Cr2PI (Pmn21)

The starting structure is that of CrTe (P6_3/mmc), with Te replaced by equal parts of P and I in one ordered arrangement.

We optimised the atoms and lattice with plane-wave PBE in VASP, keeping the symmetry.

Computing times, on virtual CPUs of a shared server
Method | k-points | One run
PBE (VASP) | 11×7×6 | 2.6 min on 6 CPUs
One run is the wall time to compute the 8-atom cell from scratch, at fixed geometry with those k-points, plus any analysis of its bands, orbitals and charges, which differs between methods.

To within 0.02 Å, the relaxed crystal has the higher symmetry Amm2. In a test of crystals so near a higher symmetry, about one in twenty had stopped over 1 meV per atom short of its minimum. The density of states is a broadened average over interpolated bands, and can be 20% or more from the value at the Fermi level itself. The formation energy's elemental references include the I2 molecule and orthorhombic P. Bulk Cr2PI was computed with one antiparallel order, which can lower its symmetry. At its relaxed geometry under PBE, the parallel order ends about 210 meV per magnetic atom higher, and no other order was tried. The k-mesh alone can make changes of about 3% in the density of states, so its trend here is hardly resolved.

The crystal is orthorhombic (Pmn21). Its primitive cell in fractional coordinates:
a, b, c = 3.774, 6.316, 6.685 Å; α, β, γ = 90°, 90°, 90°
P 0.5 0.1648 0.0003
P 0 0.6648 0.9997
Cr 0 0.0038 0.8196
Cr 0 0.0034 0.1806
Cr 0.5 0.5034 0.8194
Cr 0.5 0.5038 0.1804
I 0 0.328 0.5005
I 0.5 0.828 0.4995

Property | PBE
Formation energy (eV/atom) | −0.004
Volume per atom (Å³) | 19.92
Density of states at E_F (states/eV per atom) | 0.67

It has no band gap in PBE, and the states at the Fermi level are mainly Cr d.

The machine-learned potential SevenNet-l3i5 relaxes the crystal into a higher symmetry, or very nearly so.